Relaxed structures: Ta5VC6

Films of Ta5VC6 with (100) faces were cut to different thicknesses. Each has the bulk's composition, and bare surfaces. The in-plane lattice was held at the bulk's, and all atoms relaxed.

The (100) surface of Ta5VC6 (C2/m), 6.6 Å film, relaxed in LDA (Quantum ESPRESSO):
12
Lattice="3.0933 0 0 0 6.1743 0 0 0 17.4088" pbc="T T F"
C 1.547 4.627 6.442
C 1.547 1.54 6.468
Ta 0 0.014 6.666
Ta 0 3.066 6.666
C 0 0.049 8.704
V 1.547 1.54 8.704
C 0 3.032 8.704
Ta 1.547 4.628 8.704
Ta 0 0.014 10.742
Ta 0 3.066 10.742
C 1.547 1.54 10.941
C 1.547 4.628 10.967

The (100) surface of Ta5VC6 (C2/m), 13.2 Å film, relaxed in LDA (Quantum ESPRESSO):
24
Lattice="3.0933 0 0 0 6.1743 0 0 0 23.9929" pbc="T T F"
C 1.547 1.543 6.494
C 1.547 4.628 6.471
Ta 0 0.013 6.657
Ta 0 3.072 6.668
C 0 0.05 8.688
C 0 3.04 8.695
Ta 1.547 4.65 8.75
V 1.547 1.515 8.754
Ta 0 3.061 10.843
Ta 0 0.022 10.853
C 1.547 1.543 10.889
C 1.547 4.626 10.925
Ta 1.547 1.56 13.15
C 0 3.078 13.104
Ta 1.547 4.599 13.14
C 0 6.17 13.068
V 0 3.106 15.238
Ta 0 6.145 15.243
C 1.547 1.581 15.298
C 1.547 4.571 15.305
Ta 1.547 1.549 17.324
Ta 1.547 4.608 17.336
C 0 3.078 17.498
C 0 6.167 17.522

The (100) surface of Ta5VC6 (C2/m), 19.8 Å film, relaxed in LDA (Quantum ESPRESSO):
36
Lattice="3.0933 0 0 0 6.1743 0 0 0 30.5769" pbc="T T F"
C 1.547 1.545 6.497
C 1.547 4.629 6.475
Ta 0 0.015 6.66
Ta 0 3.073 6.671
C 0 0.052 8.695
C 0 3.042 8.698
V 1.547 1.508 8.758
Ta 1.547 4.657 8.754
Ta 0 3.062 10.85
Ta 0 0.021 10.865
C 1.547 1.544 10.886
C 1.547 4.625 10.926
C 0 3.081 13.113
C 0 6.171 13.082
Ta 1.547 1.56 13.155
Ta 1.547 4.603 13.15
C 1.547 1.58 15.283
V 0 3.081 15.288
C 1.547 4.581 15.294
Ta 0 6.168 15.288
Ta 1.547 1.558 17.427
Ta 1.547 4.601 17.422
C 0 3.08 17.464
C 0 6.165 17.495
C 1.547 1.536 19.651
Ta 0 3.099 19.727
C 1.547 4.617 19.691
Ta 0 6.14 19.712
Ta 1.547 1.504 21.823
V 1.547 4.653 21.819
C 0 3.119 21.879
C 0 6.109 21.882
Ta 0 3.088 23.906
Ta 0 6.146 23.917
C 1.547 1.532 24.102
C 1.547 4.617 24.08
